Relaxed structures: Sn2SeTe

One point defect at a time was put into Sn2SeTe: Sn vacancy; Sn interstitial. The perfect cell has 28 atoms. Its lattice was held, and the atoms relaxed.

A neutral Sn interstitial in Sn2SeTe (R-3m), 28-atom cell, relaxed in PBEsol (VASP):
29
Lattice="-2.1658 6.2522 -7.0399 4.3316 5.0017 7.0399 6.4974 -1.2504 -7.0399" pbc="T T T"
Se 5.738 3.313 -10.296
Sn 4.048 5.099 -8.936
Te 6.256 6.201 -7.182
Te 2.019 6.468 -7.17
Te 4.451 2.46 -7.068
Te 8.627 9.892 -6.939
Sn 8.444 7.377 -5.251
Sn 4.302 0 -5.182
Sn 2.438 3.573 -5.222
Sn 6.522 3.802 -5.185
Sn 4.229 7.581 -5.19
Sn 1.264 5.934 -4.099
Se 2.16 1.325 -3.599
Se 6.48 1.277 -3.557
Se 4.556 5.057 -3.62
Se 6.347 8.718 -3.601
Se 2.16 9.058 -3.628
Se 8.659 4.956 -3.523
Sn 4.359 2.625 -1.961
Sn 8.623 2.534 -1.916
Sn 6.529 6.28 -1.917
Sn 4.316 10.097 -1.922
Sn 0.014 2.322 -1.829
Sn 2.263 6.69 -1.551
Te 2.209 4.051 -0.32
Te 6.496 3.802 -0.041
Te 4.518 7.753 0.063
Sn 1.926 1.704 1.603
Sn 4.329 5.105 1.801
